Relaxed structures from a DFT study of interstitial C in GaAs (F-43m)

They can include metastable forms and reference structures, such as a clean host or a free molecule. Learned potentials proposed many of the starting structures, and made any amorphous part.

A periodic cell (As64CGa64, charge -1, atomic moments summing to 0.5 μB), relaxed in r2SCAN:
129
Lattice="-11.336 0 11.336 0 11.336 11.336 -11.336 11.336 0" pbc="T T T"
Ga -2.821 5.648 2.85
Ga -14.149 11.334 2.845
Ga -8.495 11.315 2.82
Ga -11.319 14.159 2.84
Ga -5.628 2.814 2.864
As -7.052 7.04 4.216
As -9.911 9.877 4.217
As -4.205 4.21 4.279
As -12.744 12.759 4.263
Ga -8.461 8.47 5.61
Ga -11.316 11.308 5.633
Ga -8.498 2.842 5.684
Ga -5.632 5.645 5.658
Ga -11.337 5.692 5.684
Ga -14.175 8.541 5.697
Ga -17.003 11.35 5.696
Ga -14.071 14.228 5.761
Ga -11.413 16.902 5.75
As -6.856 9.806 6.903
As -9.792 12.66 6.975
As -7.072 4.257 7.088
As -4.182 7.021 7.078
As -9.893 7.088 7.056
As -12.759 9.967 7.112
As -15.579 12.771 7.088
As -12.552 15.381 7.265
Ga -8.192 11.273 8.203
Ga -11.322 8.498 8.435
Ga -14.062 16.898 8.419
Ga -11.33 2.834 8.505
Ga -14.159 5.686 8.51
Ga -8.493 5.675 8.495
Ga -5.583 8.439 8.481
Ga -17 14.173 8.514
Ga -5.656 14.158 8.515
Ga -8.554 16.897 8.512
Ga -11.323 19.793 8.513
Ga -14.226 11.348 8.556
Ga -10.816 13.211 9.099
As -9.627 9.877 9.549
As -9.912 4.26 9.915
As -12.723 7.113 9.911
As -7.106 7.134 9.901
As -15.629 9.879 9.924
As -4.225 9.896 9.917
As -7.078 12.721 9.892
As -18.424 12.75 9.921
As -9.945 15.416 9.919
As -15.653 15.693 9.888
As -12.745 18.369 9.908
As -13.037 12.856 10.043
C -10.441 11.469 10.092
Ga -14.153 2.833 11.34
Ga -8.502 2.836 11.335
Ga -11.328 5.678 11.334
Ga -5.714 5.729 11.325
Ga -14.171 8.498 11.329
Ga -8.51 8.569 11.313
Ga -17.019 11.323 11.341
Ga -5.652 11.332 11.318
Ga -11.345 16.909 11.307
Ga -5.665 16.981 11.339
Ga -14.144 19.808 11.328
Ga -8.51 19.798 11.329
Ga -11.326 22.657 11.332
Ga -8.493 14.134 11.391
Ga -14.342 14.326 11.386
Ga -11.618 11.585 11.599
As -15.565 7.056 12.743
As -9.915 7.122 12.728
As -18.424 9.885 12.746
As -21.248 12.743 12.749
As -4.232 12.739 12.749
As -18.431 15.607 12.746
As -9.925 18.357 12.718
As -12.733 4.249 12.754
As -12.762 9.867 12.803
As -7.103 9.961 12.758
As -15.621 12.763 12.765
As -7.04 15.542 12.77
As -12.793 15.609 12.797
As -15.608 18.45 12.759
As -12.743 21.24 12.752
As -9.959 12.846 12.908
Ga -16.98 8.478 14.149
Ga -14.15 11.347 14.149
Ga -8.482 16.974 14.146
Ga -11.326 19.792 14.142
Ga -8.515 5.691 14.158
Ga -11.324 8.473 14.209
Ga -5.69 8.533 14.177
Ga -8.53 11.354 14.207
Ga -17.024 14.179 14.171
Ga -14.191 17.044 14.193
Ga -11.356 14.25 14.27
As -15.532 9.9 15.539
As -12.724 7.039 15.608
As -9.917 9.903 15.618
As -18.422 12.752 15.569
As -12.759 12.757 15.613
As -7.081 12.755 15.607
As -21.267 15.616 15.577
As -15.598 15.595 15.594
As -9.906 15.635 15.633
As -18.429 18.431 15.592
As -12.764 18.449 15.612
As -15.593 21.273 15.598
Ga -16.904 11.349 16.904
Ga -14.146 8.472 16.991
Ga -11.34 11.326 17.022
Ga -19.828 14.202 16.958
Ga -14.173 14.182 17.016
Ga -17.01 17.012 17.01
Ga -19.853 19.808 17.04
As -12.74 9.887 18.428
As -15.571 12.749 18.421
As -9.915 12.75 18.428
As -18.408 15.568 18.417
As -12.748 15.598 18.432
As -21.268 18.361 18.43
As -15.589 18.428 18.428
As -18.424 21.242 18.431
Ga -14.152 11.318 19.83
Ga -19.838 22.66 19.845
Ga -17.046 19.792 19.854
As -12.746 12.745 21.254
As -15.568 15.585 21.253
As -18.463 18.349 21.251
As -21.252 21.235 21.254

A periodic cell (As27CGa27, charge +1, atomic moments summing to 0.6 μB), relaxed in r2SCAN:
55
Lattice="-8.502 0 8.502 0 8.502 8.502 -8.502 8.502 0" pbc="T T T"
Ga -2.845 2.872 0.046
Ga -5.576 2.871 2.777
Ga -5.661 8.415 2.782
Ga -8.475 11.221 2.778
Ga -2.686 5.579 2.959
As -7.085 7.037 4.216
As -9.915 9.86 4.22
As -4.21 4.203 4.272
Ga -8.603 13.937 5.545
Ga -5.677 5.621 5.62
Ga -8.496 8.456 5.633
Ga -11.363 11.215 5.661
Ga -5.687 11.333 5.662
Ga -3.104 8.77 5.859
As -9.915 7.037 7.045
As -7.076 9.873 7.049
As -7.078 4.213 7.055
As -4.267 7.033 7.062
As -12.793 9.814 7.061
As -9.967 12.647 7.071
Ga -8.465 11.326 8.443
Ga -8.509 16.907 8.432
Ga -8.514 5.622 8.458
Ga -11.349 8.412 8.469
Ga -5.652 8.473 8.47
Ga -14.183 11.267 8.46
Ga -11.327 14.124 8.473
As -15.58 9.815 9.849
As -9.973 9.953 9.806
As -9.863 4.208 9.931
As -7.063 7.035 9.857
As -4.227 9.881 9.896
As -12.781 12.72 9.862
As -7.065 12.724 9.885
As -9.919 15.534 9.883
As -12.66 6.997 9.973
Ga -8.254 8.792 11.001
Ga -11.343 11.349 11.295
Ga -14.167 14.129 11.313
Ga -8.496 14.125 11.296
Ga -11.327 16.951 11.306
As -12.826 9.949 12.667
As -6.977 9.968 12.712
As -15.573 12.658 12.674
As -9.915 12.717 12.718
As -12.749 15.534 12.714
C -9.884 6.325 12.778
As -9.554 8.074 13.051
Ga -8.497 11.317 14.128
Ga -11.336 14.125 14.136
Ga -14.201 16.903 14.125
As -15.661 15.463 15.477
As -9.914 9.968 15.647
As -12.747 12.727 15.568
Ga -14.156 14.158 16.98

A periodic cell (As27CGa27, atomic moments summing to 1.1 μB), relaxed in r2SCAN:
55
Lattice="-8.502 0 8.502 0 8.502 8.502 -8.502 8.502 0" pbc="T T T"
Ga -5.699 8.451 2.793
Ga -8.623 5.9 2.915
As -4.267 4.261 4.227
As -9.935 9.935 4.224
As -7.077 7.147 4.273
Ga -11.237 5.932 5.529
Ga -2.852 2.843 5.642
Ga -5.679 5.679 5.639
Ga -8.482 8.584 5.677
Ga -8.354 2.622 5.804
As -7.094 4.26 7.067
As -4.268 7.086 7.075
As -9.878 7.154 7.095
As -12.763 9.918 7.065
As -7.062 10 7.083
As -9.933 12.759 7.059
Ga -5.678 2.83 8.481
Ga -8.518 5.677 8.484
Ga -2.834 5.675 8.477
Ga -11.366 8.466 8.461
Ga -5.676 8.533 8.474
Ga -8.515 11.377 8.509
Ga -5.674 14.097 8.464
Ga -8.491 16.97 8.495
As -9.919 9.838 9.829
As -9.923 4.254 9.888
As -12.779 7.048 9.876
As -7.074 7.087 9.883
As -15.592 9.912 9.898
As -4.292 10.009 9.858
As -12.76 12.757 9.896
As -9.977 15.659 9.865
As -7.192 12.834 9.983
Ga -11.51 11.091 11.142
Ga -8.511 2.837 11.308
Ga -11.347 5.665 11.304
Ga -5.677 5.675 11.318
Ga -8.506 8.482 11.313
Ga -2.889 8.586 11.269
Ga -5.719 11.388 11.305
As -9.922 7.068 12.726
As -12.83 9.826 12.722
As -7.037 9.863 12.722
As -15.589 12.754 12.722
C -9.951 13.785 12.705
As -12.806 15.671 12.68
As -10.053 11.948 12.832
Ga -8.501 5.667 14.148
Ga -11.336 8.48 14.145
Ga -14.131 11.375 14.134
Ga -14.176 16.988 14.167
As -12.655 12.832 15.452
As -9.918 9.843 15.634
As -15.578 15.562 15.579
Ga -11.342 11.381 16.93

A periodic cell (As27CGa27, charge +2), relaxed in HSE06:
55
Lattice="-8.502 0 8.502 0 8.502 8.502 -8.502 8.502 0" pbc="T T T"
Ga -5.516 5.636 0.134
Ga -0.014 2.725 2.723
Ga -5.686 2.861 2.849
Ga -8.504 5.687 2.819
Ga -2.719 5.603 2.905
Ga -5.528 8.38 2.862
As -7.089 7.088 4.227
As -9.911 9.871 4.199
As -4.231 4.242 4.258
Ga -5.528 0.136 5.649
Ga -8.49 2.85 5.649
Ga -5.688 5.642 5.635
Ga -2.967 8.456 5.586
Ga -11.215 11.395 5.613
Ga -11.326 5.683 5.673
Ga -8.493 8.503 5.653
Ga -5.743 11.355 5.653
As -7.085 4.228 7.087
As -9.88 7.068 7.069
As -4.327 7.075 7.073
As -12.575 9.95 7.064
As -7.11 9.927 7.078
As -9.898 12.806 7.125
Ga -5.533 2.856 8.37
Ga -2.998 5.576 8.464
Ga -8.488 5.656 8.498
C -16.031 8.465 8.51
Ga -11.23 8.497 8.512
Ga -5.721 8.504 8.498
Ga -0.934 8.494 8.51
Ga -8.491 11.352 8.504
Ga -2.973 11.416 8.531
As -15.392 9.752 9.744
As -9.904 4.212 9.883
As -7.109 7.084 9.923
As -9.876 9.941 9.942
As -4.323 9.928 9.92
As -7.089 12.783 9.917
As -12.575 7.048 9.968
As -12.828 12.705 9.971
As -10.242 15.434 10.067
Ga -11.317 11.336 11.331
Ga -5.753 5.65 11.352
Ga -8.487 8.507 11.351
Ga -3.004 8.525 11.417
As -12.808 9.973 12.72
As -9.922 12.769 12.749
As -9.888 7.115 12.801
As -7.079 9.92 12.776
As -15.678 12.747 12.753
As -12.832 15.541 12.796
Ga -16.976 14.288 14.29
As -10.191 10.073 15.435
As -12.809 12.788 15.539
As -15.32 15.747 15.758

A periodic cell (As27CGa27, charge +1, net moment 1 μB), relaxed in HSE06:
55
Lattice="-8.502 0 8.502 0 8.502 8.502 -8.502 8.502 0" pbc="T T T"
Ga -2.814 0.092 2.72
Ga -5.715 8.34 2.747
As -4.257 4.233 4.208
As -7.134 7.015 4.245
As -9.913 9.939 4.208
Ga -5.684 11.177 5.536
Ga -2.831 2.845 5.632
Ga -5.683 5.617 5.639
Ga -11.345 6.48 5.622
Ga -2.828 8.396 5.635
Ga -8.43 8.593 5.612
As -7.101 4.199 7.055
As -4.261 7.015 7.061
As -12.758 9.94 7.052
As -7.054 9.931 7.089
As -9.908 12.736 7.057
As -9.785 7.317 7.184
Ga -8.511 5.619 8.454
Ga -5.663 8.447 8.459
Ga -11.354 8.596 8.538
Ga -2.733 11.18 8.488
Ga -14.189 11.304 8.493
Ga -8.481 11.358 8.485
Ga -11.341 14.119 8.482
Ga -8.445 16.843 8.52
As -12.717 7.014 9.832
As -4.293 9.934 9.849
As -9.912 4.202 9.863
As -7.085 7.046 9.88
As -15.584 9.844 9.887
As -9.874 9.932 9.914
As -12.749 12.703 9.906
As -7.084 12.805 9.882
As -9.945 15.515 9.934
Ga -8.475 2.804 11.279
Ga -11.326 5.616 11.285
Ga -8.505 8.447 11.303
Ga -11.43 11.176 11.283
Ga -5.685 11.361 11.277
Ga -14.165 14.118 11.301
Ga -8.63 14.086 11.43
As -12.9 15.823 12.568
As -9.903 7.014 12.706
As -12.792 9.721 12.677
As -7.114 9.935 12.67
As -15.562 12.703 12.717
As -10.068 12.427 12.875
C -11.333 13.086 14.129
Ga -16.984 14.119 14.127
Ga -5.744 8.594 14.151
Ga -8.475 11.178 14.232
As -12.591 12.43 15.392
As -15.531 15.514 15.524
As -9.87 9.726 15.597
Ga -14.036 14.085 16.839

A periodic cell (As27CGa27, net moment 2 μB), relaxed in HSE06:
55
Lattice="-8.502 0 8.502 0 8.502 8.502 -8.502 8.502 0" pbc="T T T"
Ga -0.016 2.821 2.824
Ga -11.309 8.473 2.85
Ga -5.671 8.483 2.845
Ga -2.933 5.598 2.876
As -4.352 4.186 4.284
As -7.084 7.062 4.265
As -9.916 9.917 4.271
Ga -8.45 2.796 5.684
Ga -2.871 2.813 5.675
Ga -11.286 5.618 5.716
Ga -5.722 5.638 5.725
Ga -0.019 5.661 5.667
Ga -8.508 8.474 5.665
Ga -2.827 8.49 5.676
As -4.19 7.044 7.046
As -9.949 7.104 7.084
As -12.824 9.914 7.069
As -7.098 9.926 7.063
As -9.923 12.719 7.077
As -7.16 4.313 7.203
Ga -5.437 8.671 8.301
Ga -11.315 2.817 8.499
Ga -5.703 2.842 8.514
Ga -11.398 8.505 8.477
Ga -8.511 11.321 8.514
Ga -11.304 14.145 8.519
Ga -5.676 14.145 8.505
Ga -8.499 16.986 8.506
Ga -8.688 5.732 8.65
As -12.772 7.062 9.924
As -15.592 9.901 9.933
As -9.972 9.916 9.885
As -4.184 9.944 9.934
As -12.671 12.659 9.921
As -7.088 12.722 9.926
As -9.897 15.563 9.933
As -10.008 4.199 9.962
C -8.09 6.975 10.039
As -6.27 7.164 9.965
Ga -8.755 8.341 11.262
Ga -5.728 11.246 11.339
Ga -11.299 11.286 11.371
Ga -8.496 14.134 11.354
Ga -13.923 14 11.488
As -7.181 9.781 12.669
As -15.599 12.757 12.734
As -10.03 7.015 12.8
As -12.757 9.901 12.769
As -9.889 12.713 12.783
As -12.661 15.568 12.848
Ga -5.71 8.474 14.14
Ga -14.183 11.344 14.15
As -9.904 9.904 15.588
As -12.753 12.727 15.596
As -15.598 15.559 15.589

A periodic cell (As27CGa27, charge -1, net moment 1 μB), relaxed in HSE06:
55
Lattice="-8.502 0 8.502 0 8.502 8.502 -8.502 8.502 0" pbc="T T T"
Ga -2.824 2.826 0.012
Ga -0.131 2.911 2.957
As -4.313 4.37 4.177
As -7.016 7.05 4.177
C -9.934 10.857 4.252
As -10.461 9.13 4.756
Ga -2.657 3.218 5.488
Ga -14.038 8.554 5.64
Ga -5.698 11.331 5.645
Ga -8.47 2.841 5.653
Ga -5.684 5.682 5.674
Ga -8.445 8.275 5.68
As -12.608 10.076 6.938
As -7.125 9.873 7.026
As -7.051 4.225 7.098
As -9.885 6.962 7.147
As -4.251 7.108 7.073
As -9.852 12.882 7.136
Ga -11.318 8.549 8.368
Ga -8.457 0.049 8.495
Ga -8.485 5.595 8.529
Ga -14.153 5.686 8.471
Ga -2.856 5.681 8.505
Ga -5.679 8.517 8.491
Ga -14.15 11.229 8.478
Ga -8.496 11.326 8.46
As -12.75 7.178 9.832
As -9.854 15.545 9.832
As -9.94 4.274 9.921
As -7.081 7.067 9.906
As -9.916 9.918 9.875
As -4.208 9.868 9.936
As -12.777 12.729 9.881
As -7.048 12.732 9.876
As -15.672 10.003 9.995
Ga -11.368 16.764 11.249
Ga -11.364 5.752 11.264
Ga -8.485 8.521 11.307
Ga -14.174 8.551 11.28
Ga -11.328 11.345 11.294
Ga -5.636 11.319 11.318
Ga -14.208 14.098 11.314
Ga -8.476 14.138 11.3
As -9.906 7.108 12.728
As -12.751 9.939 12.729
As -7.05 9.915 12.744
As -9.903 12.738 12.73
As -12.821 15.463 12.714
As -15.605 12.78 12.761
Ga -11.329 8.521 14.146
Ga -8.44 5.76 14.185
Ga -11.334 14.139 14.162
As -9.908 9.932 15.572
As -12.76 12.718 15.581
As -15.507 15.686 15.571

A periodic cell (As27CGa27, charge -2), relaxed in HSE06:
55
Lattice="-8.502 0 8.502 0 8.502 8.502 -8.502 8.502 0" pbc="T T T"
Ga -8.497 8.613 0.362
Ga -6.031 8.613 2.844
Ga -5.683 2.848 2.853
As -4.222 4.269 4.231
As -9.851 9.876 4.181
As -7.158 7.029 4.311
Ga -2.673 2.863 5.513
Ga -5.648 5.71 5.628
Ga -8.508 2.812 5.733
Ga -8.568 8.452 5.719
Ga -14.217 8.562 5.815
As -12.567 10.015 6.897
As -7.109 4.379 7.014
As -4.254 7.117 7.084
As -7.117 9.921 7.082
As -9.895 12.775 7.054
As -10.006 7.099 7.161
Ga -5.415 3.186 8.233
Ga -11.321 2.853 8.514
Ga -14.182 5.715 8.525
Ga -8.532 5.689 8.515
Ga -2.798 5.712 8.478
Ga -5.687 8.527 8.516
Ga -8.525 11.348 8.515
Ga -11.496 8.554 8.556
As -14.536 9.624 8.913
As -7.11 7.111 9.94
As -9.959 9.924 9.923
As -4.251 9.923 9.945
As -7.109 12.77 9.94
As -12.689 12.881 9.928
As -9.825 4.173 9.953
As -12.843 7.116 10.031
As -9.985 15.542 9.98
C -15.983 9.555 10.316
Ga -16.835 11.061 11.174
Ga -11.324 5.647 11.26
Ga -11.418 11.309 11.328
Ga -5.684 5.69 11.359
Ga -8.544 8.517 11.373
Ga -8.575 14.119 11.396
Ga -11.393 16.959 11.397
As -12.853 9.885 12.725
As -15.616 12.683 12.666
As -9.925 7.046 12.765
As -7.094 9.926 12.787
As -9.983 12.689 12.805
As -12.831 15.601 12.836
Ga -11.328 8.522 14.161
Ga -14.185 11.357 14.161
Ga -16.919 14.162 14.174
Ga -11.37 14.167 14.202
As -12.787 12.751 15.624
As -9.884 9.882 15.682
As -15.676 15.639 15.694

A periodic cell (As27CGa27, charge +4), relaxed in HSE06:
55
Lattice="-8.502 0 8.502 0 8.502 8.502 -8.502 8.502 0" pbc="T T T"
Ga -0.091 0.084 0.098
Ga -2.623 2.662 0.142
Ga -5.762 5.774 0.064
Ga -2.608 0.211 2.601
Ga -0.148 2.657 2.621
Ga -8.44 5.639 2.844
Ga -5.661 2.868 2.854
Ga -2.868 5.682 2.87
Ga -5.652 8.445 2.859
As -4.243 4.247 4.248
As -7.061 7.048 4.252
As -9.879 9.917 4.316
Ga -8.447 2.83 5.652
Ga -2.849 2.864 5.663
Ga -5.656 5.64 5.661
Ga -11.052 5.686 5.678
Ga -8.46 8.424 5.662
Ga -2.85 8.444 5.656
Ga -5.725 11.034 5.727
Ga -5.784 0.102 5.789
Ga -0.06 5.774 5.764
As -7.059 4.23 7.066
As -4.243 7.045 7.065
As -12.71 9.912 7.076
As -9.89 12.721 7.07
As -9.875 7.133 7.16
As -7.164 9.825 7.167
Ga -2.831 5.638 8.441
Ga -8.441 5.651 8.448
Ga -5.646 2.83 8.452
Ga -5.654 8.427 8.457
Ga -11.341 8.528 8.539
Ga -8.53 11.326 8.536
As -9.91 4.342 9.91
As -12.732 7.084 9.916
As -7.152 7.14 9.877
As -15.504 9.909 9.928
As -4.316 9.927 9.877
As -12.702 12.702 9.857
As -7.07 12.725 9.899
As -9.926 15.496 9.935
As -9.947 9.941 9.95
Ga -5.667 5.687 11.043
Ga -8.534 8.532 11.344
Ga -11.359 11.334 11.366
As -9.909 7.083 12.732
As -12.739 9.868 12.747
As -7.07 9.913 12.715
As -9.857 12.704 12.715
As -15.293 12.925 12.985
As -12.955 15.305 12.962
C -13.792 13.813 13.774
As -12.999 12.937 15.288
As -9.92 9.91 15.509
As -15.683 15.682 15.687

A periodic cell (As27CGa27, charge +3, net moment 1 μB), relaxed in HSE06:
55
Lattice="-8.502 0 8.502 0 8.502 8.502 -8.502 8.502 0" pbc="T T T"
Ga -0.04 0.036 0.045
Ga -5.728 5.725 0.026
Ga -2.645 2.682 0.124
Ga -2.642 0.139 2.658
Ga -0.051 2.719 2.699
Ga -8.451 5.641 2.836
Ga -5.66 8.451 2.845
Ga -5.669 2.866 2.851
Ga -2.862 5.687 2.864
As -4.244 4.25 4.249
As -7.071 7.055 4.252
As -9.874 9.925 4.312
Ga -11.087 5.686 5.644
Ga -5.737 0.076 5.736
Ga -8.46 2.832 5.655
Ga -2.845 2.86 5.668
Ga -5.661 5.644 5.662
Ga -0.048 5.733 5.736
Ga -8.473 8.433 5.671
Ga -2.854 8.459 5.66
Ga -5.722 11.06 5.708
As -7.066 4.233 7.073
As -4.247 7.052 7.073
As -12.721 9.921 7.073
As -9.909 12.734 7.081
As -9.893 7.116 7.152
As -7.155 9.836 7.162
Ga -5.65 2.822 8.46
Ga -8.456 5.646 8.463
Ga -2.834 5.642 8.461
Ga -5.658 8.435 8.474
Ga -11.357 8.521 8.532
Ga -8.528 11.337 8.531
As -9.901 4.324 9.932
As -12.749 7.075 9.914
As -7.147 7.126 9.899
As -15.527 9.902 9.913
As -9.938 9.926 9.936
As -4.307 9.919 9.897
As -12.71 12.701 9.872
As -7.072 12.737 9.903
As -9.903 15.52 9.912
Ga -5.646 5.684 11.087
Ga -8.535 8.528 11.359
Ga -11.35 11.32 11.354
As -12.745 9.871 12.737
As -7.077 9.927 12.726
As -9.868 12.706 12.711
As -9.921 7.086 12.75
As -12.917 15.392 12.925
As -15.358 12.907 12.984
C -13.837 13.893 13.803
As -12.983 12.912 15.304
As -9.911 9.903 15.529
As -15.635 15.647 15.632

A periodic cell (As27CGa27), relaxed in HSE06:
55
Lattice="-8.502 0 8.502 0 8.502 8.502 -8.502 8.502 0" pbc="T T T"
Ga -0.046 2.801 2.827
Ga -5.696 8.473 2.826
Ga -2.952 5.574 2.865
As -4.353 4.128 4.255
As -7.106 7.057 4.251
As -9.927 9.881 4.269
Ga -8.469 2.806 5.694
Ga -11.299 5.633 5.696
Ga -5.718 5.606 5.657
Ga -8.504 8.468 5.689
Ga -11.373 11.284 5.675
Ga -8.557 14.119 5.716
As -4.121 6.959 6.939
As -9.92 7.078 7.134
As -12.825 9.885 7.071
As -7.035 9.873 7.074
As -9.918 12.641 7.12
As -7.139 4.318 7.178
Ga -5.309 8.544 8.212
Ga -5.718 2.817 8.488
Ga -11.273 2.896 8.477
Ga -11.397 8.489 8.491
Ga -8.486 11.231 8.537
Ga -11.31 14.113 8.511
Ga -5.7 14.134 8.503
Ga -8.519 16.974 8.495
Ga -8.505 5.773 8.712
As -12.787 7.047 9.921
As -15.618 9.898 9.921
As -9.966 9.856 9.939
As -4.149 9.996 9.869
As -12.774 12.717 9.901
As -7.107 12.7 9.921
As -9.925 15.558 9.919
As -9.947 4.26 9.956
C -7.795 6.953 10.121
As -6.192 7.827 10.291
Ga -8.755 8.232 11.341
Ga -2.84 8.49 11.319
Ga -5.74 11.207 11.307
Ga -11.345 11.319 11.35
Ga -8.516 14.132 11.335
Ga -14.125 14.078 11.41
As -7.22 9.791 12.676
As -12.785 9.906 12.739
As -10.075 6.961 12.846
As -15.647 12.738 12.753
As -9.907 12.718 12.768
As -12.717 15.565 12.803
Ga -11.332 8.527 14.149
Ga -5.738 8.48 14.128
Ga -14.179 11.343 14.151
As -9.917 9.916 15.594
As -12.765 12.749 15.581
As -15.615 15.548 15.582

A periodic cell (As27CGa27, charge +2), relaxed in DD-RSH-CAM:
55
Lattice="-8.502 0 8.502 0 8.502 8.502 -8.502 8.502 0" pbc="T T T"
Ga -5.514 5.638 0.135
Ga -0.007 2.718 2.716
Ga -5.688 2.861 2.849
Ga -8.5 5.687 2.819
Ga -2.712 5.599 2.91
Ga -5.529 8.381 2.859
As -7.089 7.092 4.227
As -9.907 9.871 4.194
As -4.232 4.241 4.258
Ga -8.486 2.852 5.648
Ga -5.691 5.642 5.635
Ga -2.969 8.456 5.582
Ga -11.207 11.398 5.609
Ga -5.528 0.138 5.653
Ga -11.324 5.683 5.673
Ga -8.494 8.503 5.653
Ga -5.749 11.357 5.651
As -7.085 4.228 7.09
As -9.879 7.068 7.069
As -4.327 7.075 7.072
As -7.11 9.927 7.078
As -12.566 9.953 7.062
As -9.893 12.812 7.125
Ga -5.534 2.852 8.37
Ga -3.002 5.571 8.465
Ga -8.488 5.656 8.499
C -16.041 8.463 8.511
Ga -11.229 8.496 8.513
Ga -5.72 8.504 8.498
Ga -0.947 8.493 8.51
Ga -8.492 11.352 8.503
Ga -2.974 11.419 8.53
As -15.395 9.749 9.739
As -9.9 4.209 9.883
As -7.109 7.085 9.922
As -9.875 9.941 9.943
As -4.322 9.929 9.919
As -7.089 12.783 9.914
As -12.568 7.046 9.972
As -12.833 12.702 9.977
As -10.245 15.426 10.075
Ga -11.315 11.337 11.332
Ga -5.758 5.649 11.354
Ga -8.487 8.506 11.351
Ga -3.008 8.523 11.421
As -12.812 9.978 12.718
As -9.919 12.77 12.748
As -9.882 7.114 12.806
As -7.079 9.917 12.776
As -15.69 12.747 12.752
As -12.838 15.536 12.8
Ga -16.967 14.294 14.298
As -10.192 10.081 15.427
As -12.813 12.79 15.533
As -15.32 15.751 15.762

A periodic cell (As27CGa27, charge +1, net moment 1 μB), relaxed in DD-RSH-CAM:
55
Lattice="-8.502 0 8.502 0 8.502 8.502 -8.502 8.502 0" pbc="T T T"
Ga -5.719 8.332 2.744
As -4.257 4.234 4.209
As -7.139 7.011 4.245
As -9.913 9.939 4.208
Ga -5.683 11.177 5.534
Ga -2.832 2.844 5.632
Ga -5.683 5.618 5.638
Ga -11.346 6.489 5.622
Ga -2.828 8.397 5.635
Ga -8.427 8.595 5.612
As -7.099 4.2 7.053
As -4.26 7.014 7.061
As -12.759 9.94 7.052
As -7.052 9.936 7.095
As -9.908 12.737 7.056
As -9.778 7.318 7.19
Ga -8.51 5.616 8.455
Ga -5.664 8.445 8.459
Ga -11.354 8.598 8.541
Ga -2.73 11.18 8.487
Ga -14.189 11.305 8.494
Ga -8.479 11.364 8.488
Ga -11.339 14.12 8.482
Ga -8.441 16.834 8.524
As -12.718 7.01 9.827
As -4.299 9.938 9.846
As -9.914 4.203 9.865
As -7.085 7.043 9.88
As -15.584 9.843 9.887
As -9.869 9.937 9.916
As -12.747 12.703 9.905
As -7.084 12.818 9.882
As -9.945 15.512 9.94
Ga -2.814 8.597 11.219
Ga -8.475 2.804 11.278
Ga -11.327 5.617 11.286
Ga -8.505 8.445 11.303
Ga -11.432 11.175 11.285
Ga -5.687 11.367 11.275
Ga -14.166 14.114 11.3
Ga -8.636 14.077 11.437
As -12.908 15.826 12.56
As -9.903 7.014 12.706
As -12.795 9.714 12.674
As -7.116 9.939 12.664
As -15.563 12.703 12.718
As -10.072 12.427 12.879
C -11.333 13.092 14.128
Ga -16.984 14.119 14.128
Ga -5.747 8.597 14.151
Ga -8.476 11.178 14.235
As -12.587 12.43 15.389
As -15.526 15.51 15.524
As -9.866 9.719 15.601
Ga -14.028 14.076 16.832

A periodic cell (As27CGa27, net moment 2 μB), relaxed in DD-RSH-CAM:
55
Lattice="-8.502 0 8.502 0 8.502 8.502 -8.502 8.502 0" pbc="T T T"
Ga -0.015 2.82 2.823
Ga -5.668 8.483 2.843
Ga -2.936 5.594 2.877
Ga -11.31 8.473 2.851
As -4.358 4.183 4.285
As -7.081 7.062 4.263
As -9.917 9.919 4.271
Ga -8.441 2.794 5.684
Ga -2.871 2.815 5.675
Ga -11.281 5.615 5.721
Ga -5.721 5.639 5.727
Ga -0.017 5.662 5.668
Ga -8.506 8.474 5.661
Ga -2.829 8.492 5.679
As -4.191 7.042 7.05
As -9.942 7.106 7.085
As -12.827 9.915 7.066
As -7.104 9.932 7.057
As -9.922 12.72 7.076
As -7.16 4.314 7.204
Ga -5.445 8.675 8.298
Ga -5.702 2.842 8.515
Ga -11.397 8.507 8.473
Ga -8.509 11.323 8.514
Ga -11.304 14.144 8.52
Ga -5.674 14.146 8.506
Ga -8.499 16.985 8.508
Ga -8.682 5.727 8.648
As -12.766 7.063 9.923
As -15.591 9.9 9.933
As -9.968 9.916 9.881
As -4.184 9.943 9.936
As -12.667 12.656 9.921
As -7.086 12.724 9.926
As -9.898 15.563 9.935
As -10.009 4.197 9.963
As -6.281 7.169 9.966
C -8.1 6.965 10.05
Ga -8.757 8.341 11.268
Ga -5.73 11.242 11.337
Ga -11.295 11.283 11.373
Ga -8.495 14.135 11.355
Ga -13.921 14.004 11.485
As -7.184 9.775 12.663
As -15.603 12.764 12.727
As -10.035 7.01 12.805
As -12.759 9.902 12.77
As -9.885 12.711 12.785
As -12.658 15.569 12.853
Ga -5.713 8.474 14.138
Ga -14.187 11.349 14.144
As -9.9 9.905 15.586
As -12.756 12.726 15.595
As -15.597 15.559 15.59
Ga -11.315 11.317 16.996

A periodic cell (As27CGa27, charge -1, net moment 1 μB), relaxed in DD-RSH-CAM:
55
Lattice="-8.502 0 8.502 0 8.502 8.502 -8.502 8.502 0" pbc="T T T"
Ga -2.824 2.825 0.011
Ga -0.133 2.905 2.959
As -4.316 4.372 4.174
As -7.013 7.053 4.172
C -9.938 10.854 4.255
As -10.469 9.131 4.764
Ga -2.661 3.218 5.492
Ga -14.031 8.558 5.639
Ga -5.697 11.331 5.645
Ga -8.468 2.842 5.653
Ga -5.686 5.683 5.676
Ga -8.445 8.274 5.68
As -12.604 10.084 6.934
As -7.127 9.875 7.023
As -7.047 4.221 7.101
As -4.252 7.11 7.073
As -9.849 12.883 7.14
As -9.884 6.959 7.151
Ga -11.318 8.552 8.361
Ga -8.454 0.052 8.492
Ga -8.482 5.589 8.534
Ga -14.153 5.687 8.471
Ga -2.857 5.682 8.506
Ga -5.679 8.521 8.491
Ga -14.15 11.22 8.479
Ga -8.497 11.324 8.462
As -12.749 7.184 9.826
As -9.849 15.547 9.829
As -9.943 4.27 9.924
As -7.08 7.07 9.905
As -9.919 9.916 9.875
As -4.206 9.87 9.937
As -12.779 12.726 9.878
As -7.047 12.73 9.876
As -15.676 10.006 9.997
Ga -11.37 16.762 11.248
Ga -11.367 5.754 11.261
Ga -8.485 8.521 11.308
Ga -14.172 8.554 11.277
Ga -11.328 11.346 11.294
Ga -5.637 11.316 11.319
Ga -14.212 14.093 11.312
Ga -8.475 14.138 11.299
As -9.907 7.106 12.728
As -12.75 9.94 12.729
As -7.05 9.912 12.746
As -9.903 12.739 12.731
As -12.825 15.46 12.714
As -15.609 12.776 12.764
Ga -11.329 8.521 14.145
Ga -8.437 5.763 14.188
Ga -11.334 14.141 14.163
As -9.907 9.933 15.57
As -12.76 12.719 15.581
As -15.501 15.692 15.57
